Relaxed structures: CoCuAs

In CoCuAs, every As atom was replaced by P, Sb or Bi. Each began in the structure of CoCuAs, and the atoms and the lattice relaxed within its symmetry.

CoCuAs (F-43m), relaxed in optPBE-vdW (VASP):
{"group": "F-43m", "cell": {"a": 5.578}, "sites": [["As", "4c", 0.25, 0.25, 0.25], ["Co", "4a", 0, 0, 0], ["Cu", "4b", 0, 0, 0.5]]}

CoCuAs (F-43m), relaxed in LDA (GPAW):
{"group": "F-43m", "cell": {"a": 5.411}, "sites": [["As", "4c", 0.25, 0.25, 0.25], ["Co", "4a", 0, 0, 0], ["Cu", "4b", 0, 0, 0.5]]}

CoCuAs (F-43m), relaxed in WC (SIESTA):
{"group": "F-43m", "cell": {"a": 5.501}, "sites": [["As", "4c", 0.25, 0.25, 0.25], ["Co", "4a", 0, 0, 0], ["Cu", "4b", 0, 0, 0.5]]}

CoCuP (F-43m), relaxed in PBEsol (VASP):
{"group": "F-43m", "cell": {"a": 5.243}, "sites": [["Co", "4a", 0, 0, 0], ["Cu", "4b", 0, 0, 0.5], ["P", "4c", 0.25, 0.25, 0.25]]}

CoCuP (F-43m), relaxed in optPBE-vdW (VASP):
{"group": "F-43m", "cell": {"a": 5.343}, "sites": [["Co", "4a", 0, 0, 0], ["Cu", "4b", 0, 0, 0.5], ["P", "4c", 0.25, 0.25, 0.25]]}

CoCuP (F-43m), relaxed in LDA (GPAW):
{"group": "F-43m", "cell": {"a": 5.202}, "sites": [["Co", "4a", 0, 0, 0], ["Cu", "4b", 0, 0, 0.5], ["P", "4c", 0.25, 0.25, 0.25]]}

CoCuSb (F-43m), unstable to distortion according to a learned potential, relaxed in PBEsol (VASP):
{"group": "F-43m", "cell": {"a": 5.814}, "sites": [["Co", "4a", 0, 0, 0], ["Cu", "4b", 0, 0, 0.5], ["Sb", "4c", 0.25, 0.25, 0.25]]}

CoCuSb (F-43m), unstable to distortion according to a learned potential, relaxed in optPBE-vdW (VASP):
{"group": "F-43m", "cell": {"a": 5.938}, "sites": [["Co", "4a", 0, 0, 0], ["Cu", "4b", 0, 0, 0.5], ["Sb", "4c", 0.25, 0.25, 0.25]]}

CoCuSb (F-43m), unstable to distortion according to a learned potential, relaxed in LDA (GPAW):
{"group": "F-43m", "cell": {"a": 5.741}, "sites": [["Co", "4a", 0, 0, 0], ["Cu", "4b", 0, 0, 0.5], ["Sb", "4c", 0.25, 0.25, 0.25]]}

CoCuBi (F-43m), spin-polarized, unstable to distortion according to a learned potential, relaxed in PBEsol (VASP):
{"group": "F-43m", "cell": {"a": 6.008}, "sites": [["Bi", "4c", 0.25, 0.25, 0.25], ["Co", "4a", 0, 0, 0], ["Cu", "4b", 0, 0, 0.5]]}

CoCuBi (F-43m), spin-polarized, unstable to distortion according to a learned potential, relaxed in optPBE-vdW (VASP):
{"group": "F-43m", "cell": {"a": 6.162}, "sites": [["Bi", "4c", 0.25, 0.25, 0.25], ["Co", "4a", 0, 0, 0], ["Cu", "4b", 0, 0, 0.5]]}

CoCuBi (F-43m), spin-polarized, unstable to distortion according to a learned potential, relaxed in LDA (GPAW) (doubtful):
{"group": "F-43m", "cell": {"a": 5.913}, "sites": [["Bi", "4c", 0.25, 0.25, 0.25], ["Co", "4a", 0, 0, 0], ["Cu", "4b", 0, 0, 0.5]]}

CoCuBi (F-43m), spin-polarized, unstable to distortion according to a learned potential, relaxed in WC (SIESTA):
{"group": "F-43m", "cell": {"a": 6.083}, "sites": [["Bi", "4c", 0.25, 0.25, 0.25], ["Co", "4a", 0, 0, 0], ["Cu", "4b", 0, 0, 0.5]]}

CoCuP (F-43m), held on the lattice of CoCuAs, spin-polarized, relaxed in r2SCAN (VASP):
{"group": "F-43m", "cell": {"a": 5.485}, "sites": [["Co", "4a", 0, 0, 0], ["Cu", "4b", 0, 0, 0.5], ["P", "4c", 0.25, 0.25, 0.25]]}

CoCuP (F-43m), held on the lattice of CoCuAs, spin-polarized, relaxed in PBEsol (VASP):
{"group": "F-43m", "cell": {"a": 5.461}, "sites": [["Co", "4a", 0, 0, 0], ["Cu", "4b", 0, 0, 0.5], ["P", "4c", 0.25, 0.25, 0.25]]}

CoCuP (F-43m), held on the lattice of CoCuAs, spin-polarized, relaxed in optPBE-vdW (VASP) (doubtful):
{"group": "F-43m", "cell": {"a": 5.578}, "sites": [["Co", "4a", 0, 0, 0], ["Cu", "4b", 0, 0, 0.5], ["P", "4c", 0.25, 0.25, 0.25]]}

CoCuP (F-43m), held on the lattice of CoCuAs, spin-polarized, relaxed in LDA (GPAW):
{"group": "F-43m", "cell": {"a": 5.411}, "sites": [["Co", "4a", 0, 0, 0], ["Cu", "4b", 0, 0, 0.5], ["P", "4c", 0.25, 0.25, 0.25]]}
